Relaxed structures: BP

The outermost plane of P on both faces of a (110) film of BP was replaced by N, As or Sb. The film has 14 atoms in its cell. They relaxed, at the in-plane lattice that an earlier step gave it.

A (110) film of BP, about 11 Å thick, relaxed in PBE:
14
Lattice="4.5465 0 0 0 3.2149 0 0 0 22.6487" pbc="T T F"
P 3.43 0 6.362
B 2.489 1.607 6.848
B 4.506 0 8.096
P 1.068 1.607 8.103
P 3.369 0 9.707
B 2.236 1.607 9.724
B 4.498 0 11.324
P 1.088 1.607 11.324
P 3.369 0 12.942
B 2.236 1.607 12.924
P 1.068 1.607 14.546
B 4.506 0 14.553
B 2.489 1.607 15.8
P 3.43 0 16.286

A (110) film of BP, about 11 Å thick, with N for the outermost P, relaxed in PBE:
14
Lattice="4.5465 0 0 0 3.2149 0 0 0 22.9175" pbc="T T F"
N 3.283 0 7.11
B 2.672 1.607 7.135
B 4.447 0 8.13
P 1.056 1.607 8.164
B 2.237 1.607 9.836
P 3.393 0 9.854
B 4.508 0 11.459
P 1.097 1.607 11.459
P 3.393 0 13.063
B 2.237 1.607 13.082
B 4.447 0 14.787
P 1.056 1.607 14.753
N 3.283 0 15.807
B 2.672 1.607 15.783

A (110) film of BP, about 11 Å thick, with As for the outermost P, relaxed in PBE:
14
Lattice="4.5465 0 0 0 3.2149 0 0 0 22.9175" pbc="T T F"
As 3.465 0 6.322
B 2.445 1.607 6.94
P 1.072 1.607 8.244
B 4.515 0 8.251
P 3.365 0 9.839
B 2.236 1.607 9.862
B 4.498 0 11.459
P 1.088 1.607 11.459
P 3.365 0 13.078
B 2.236 1.607 13.056
B 4.515 0 14.666
P 1.072 1.607 14.674
B 2.445 1.607 15.978
As 3.465 0 16.595

A (110) film of BP, about 11 Å thick, with Sb for the outermost P, relaxed in PBE:
14
Lattice="4.5465 0 0 0 3.2149 0 0 0 22.9175" pbc="T T F"
Sb 3.552 0 6.052
B 2.358 1.607 6.891
B 4.522 0 8.267
P 1.081 1.607 8.258
P 3.358 0 9.835
B 2.232 1.607 9.867
B 4.494 0 11.459
P 1.083 1.607 11.459
P 3.358 0 13.083
B 2.232 1.607 13.05
B 4.522 0 14.651
P 1.081 1.607 14.66
B 2.358 1.607 16.027
Sb 3.552 0 16.866
